Crystal record: NiRh2Zn3 (P4/mmm)

NiRh2Zn3 was derived from NiAu2Zn3 (P4/mmm) by replacing Au by Rh.

The DFT code relaxed the cell in r2SCAN, with the DFT code's soft PAW datasets, plane waves to 500 eV, Gaussian smearing of 0.1 eV. A copy was also relaxed with the hybrid HSE06.

Computing times, on virtual CPUs of a shared AMD EPYC server
Method | k-points | One run
r2SCAN | 12×12×4 | 38 s on 1 CPU
r2SCAN+SOC | 12×12×4 | 85 s on 1 CPU
HSE06 | 10×10×3 | 33 s on 4 CPUs
One run is the wall time to compute the 6-atom cell from scratch, at fixed geometry with those k-points, plus any analysis of its bands, orbitals and charges, which differs between methods.

The properties listed below are for a state with no moment on Ni. The plasma energy is the unscreened one, from the bands' slopes on the Fermi surface, which was sampled on a fine grid of its own, and not on the k-mesh. It is not the plasmon's energy, which is shifted by transitions between bands. Among metals that have been measured, Drude fits to optical data mostly come within 10% of such values for simple and noble metals. They are up to about 40% lower for transition metals and their compounds, and lower still for strongly correlated ones. The mean over directions is a root mean square. The resistivity is only the part that phonons cause in a perfect, ordered crystal, by the Boltzmann equation with harmonic phonons and no thermal expansion. In tests, half of 74 compounds measured 1.1 to 2 times r2SCAN's value, or 1.2 to 2.1 times PBEsol's, in part from their defects. A quarter measured more, carbides often several times as much, and a few about a third less than was computed. The mean over directions is the inverse of the mean conductivity, and is near a polycrystal's value. HSE06 tends to make a metal's bands too wide and its moments too large, so a GGA is often nearer to measurement.

{"space_group": "P4/mmm (No. 123)", "abc_angstrom": [2.96, 2.96, 8.721], "angles": [90, 90, 90], "sites": [["Ni", "1a", 0, 0, 0], ["Zn", "1d", 0.5, 0.5, 0.5], ["Zn", "2h", 0.5, 0.5, 0.1561], ["Rh", "2g", 0, 0, 0.3251]]}

Property | Method and value
Formation energy (eV/atom) | r2SCAN gives −0.383, HSE06 gives −0.460
Volume per atom (Å³) | r2SCAN gives 12.74, HSE06 gives 12.89
Resistivity from phonons at 300 K (mean over directions), in μΩ cm | r2SCAN gives 5.72
Drude plasma energy (mean over directions), in eV | r2SCAN gives 5.56

It has no band gap in r2SCAN, and the states at the Fermi level are mainly Rh d and Ni d. It has none in HSE06 either.

At 0 K, r2SCAN finds no imaginary vibration in a supercell of 192 atoms.